Relaxed structures: HfZr5N6

In HfZr5N6, every Zr atom was replaced by Ti or Ta. Each began in the structure of HfZr5N6, and the atoms and the lattice relaxed within its symmetry.

HfZr5N6 (P-6m2), relaxed in PBE (GPAW):
{"group": "P-6m2", "cell": {"a": 3.18, "c": 16.44}, "sites": [["Hf", "1a", 0, 0, 0], ["N", "2i", "2/3", "1/3", 0.0823], ["N", "2i", "2/3", "1/3", 0.2495], ["N", "2i", "2/3", "1/3", 0.4165], ["Zr", "1d", "1/3", "2/3", 0.5], ["Zr", "2g", 0, 0, 0.3332], ["Zr", "2h", "1/3", "2/3", 0.1664]]}

HfTa5N6 (P-6m2), relaxed in PBE (GPAW):
{"group": "P-6m2", "cell": {"a": 2.993, "c": 16.854}, "sites": [["Hf", "1a", 0, 0, 0], ["N", "2i", "2/3", "1/3", 0.087], ["N", "2i", "2/3", "1/3", 0.2505], ["N", "2i", "2/3", "1/3", 0.4167], ["Ta", "1d", "1/3", "2/3", 0.5], ["Ta", "2g", 0, 0, 0.3334], ["Ta", "2h", "1/3", "2/3", 0.1665]]}

HfTi5N6 (P-6m2), held on the lattice of HfZr5N6, relaxed in PBE (GPAW):
{"group": "P-6m2", "cell": {"a": 3.18, "c": 16.44}, "sites": [["Hf", "1a", 0, 0, 0], ["N", "2i", "2/3", "1/3", 0.087], ["N", "2i", "2/3", "1/3", 0.2524], ["N", "2i", "2/3", "1/3", 0.4174], ["Ti", "1d", "1/3", "2/3", 0.5], ["Ti", "2g", 0, 0, 0.3358], ["Ti", "2h", "1/3", "2/3", 0.1718]]}
